Relaxed structures: GaAlO3

Biaxial strain was applied to GaAlO3 in the (100) plane. Positive strain is tensile. Indices refer to the conventional cell of the ordered crystal (Cm). The atoms and the rest of the lattice relaxed, so that the only stress is the imposed one.

GaAlO3 (Cm), +1% biaxial strain in the (100) plane, relaxed in PBEsol (VASP):
{"group": "Cm", "cell": {"a": 11.946, "b": 3.013, "c": 5.78, "beta": 104.23}, "sites": [["Al", "2a", 0.3419, 0, 0.6853], ["Al", "2a", 0.4056, 0.5, 0.201], ["Ga", "2a", 0.0902, 0, 0.7963], ["Ga", "2a", 0.1572, 0.5, 0.3174], ["O", "2a", 0.001, 0.5, 0.7411], ["O", "2a", 0.1678, 0, 0.1118], ["O", "2a", 0.1767, 0, 0.5679], ["O", "2a", 0.331, 0.5, 0.4404], ["O", "2a", 0.3396, 0.5, 0.8885], ["O", "2a", 0.4888, 0, 0.2503]]}

GaAlO3 (Cm), +2% biaxial strain in the (100) plane, relaxed in PBEsol (VASP):
{"group": "Cm", "cell": {"a": 11.828, "b": 3.042, "c": 5.837, "beta": 104.63}, "sites": [["Al", "2a", 0.3422, 0, 0.6854], ["Al", "2a", 0.4043, 0.5, 0.1995], ["Ga", "2a", 0.0917, 0, 0.7979], ["Ga", "2a", 0.1569, 0.5, 0.3174], ["O", "2a", 0.0027, 0.5, 0.7426], ["O", "2a", 0.168, 0, 0.1137], ["O", "2a", 0.1761, 0, 0.5667], ["O", "2a", 0.3315, 0.5, 0.441], ["O", "2a", 0.3395, 0.5, 0.8869], ["O", "2a", 0.4872, 0, 0.249]]}

GaAlO3 (Cm), +3% biaxial strain in the (100) plane, relaxed in PBEsol (VASP):
{"group": "Cm", "cell": {"a": 11.707, "b": 3.072, "c": 5.894, "beta": 105.06}, "sites": [["Al", "2a", 0.3426, 0, 0.6857], ["Al", "2a", 0.4026, 0.5, 0.198], ["Ga", "2a", 0.0933, 0, 0.7993], ["Ga", "2a", 0.1565, 0.5, 0.3173], ["O", "2a", 0.0045, 0.5, 0.7446], ["O", "2a", 0.1686, 0, 0.1155], ["O", "2a", 0.1754, 0, 0.5652], ["O", "2a", 0.332, 0.5, 0.4418], ["O", "2a", 0.3391, 0.5, 0.8853], ["O", "2a", 0.4854, 0, 0.2472]]}

GaAlO3 (Cm), +3% biaxial strain in the (100) plane, other dimensions held, relaxed in PBEsol (VASP):
{"group": "Cm", "cell": {"a": 12.087, "b": 3.072, "c": 5.894, "beta": 104.21}, "sites": [["Al", "2a", 0.3428, 0, 0.6862], ["Al", "2a", 0.4071, 0.5, 0.2008], ["Ga", "2a", 0.0894, 0, 0.7963], ["Ga", "2a", 0.1572, 0.5, 0.3177], ["O", "2a", 0.002, 0.5, 0.7388], ["O", "2a", 0.162, 0, 0.1125], ["O", "2a", 0.178, 0, 0.5716], ["O", "2a", 0.3298, 0.5, 0.436], ["O", "2a", 0.3438, 0.5, 0.8885], ["O", "2a", 0.488, 0, 0.2518]]}
